Relaxed structures: Zr2CN

In Zr2CN, one N atom in 7 was replaced by O, Cl or Se. All runs used one cell of 28 atoms, in which the atoms and the lattice relaxed.

Cl substituting for N in Zr2CN (R-3m), 1 in 7, relaxed in PBEsol:
{"group": "R-3", "cell": {"a": 8.718, "c": 16.168}, "sites": [["C", "3a", 0, 0, 0], ["C", "18f", 0.0518, 0.2376, 0.6651], ["Cl", "3b", 0, 0, 0.5], ["N", "18f", 0.0462, 0.2376, 0.1666], ["Zr", "6c", 0, 0, 0.2504], ["Zr", "18f", 0.0443, 0.2359, 0.9168], ["Zr", "18f", 0.0485, 0.2562, 0.4103]]}

Se substituting for N in Zr2CN (R-3m), 1 in 7, relaxed in PBEsol:
{"group": "R-3", "cell": {"a": 8.749, "c": 16.244}, "sites": [["C", "3a", 0, 0, 0], ["C", "18f", 0.0533, 0.2386, 0.6654], ["N", "18f", 0.0444, 0.2349, 0.1662], ["Se", "3b", 0, 0, 0.5], ["Zr", "6c", 0, 0, 0.2507], ["Zr", "18f", 0.0437, 0.2355, 0.9168], ["Zr", "18f", 0.0493, 0.2574, 0.4105]]}
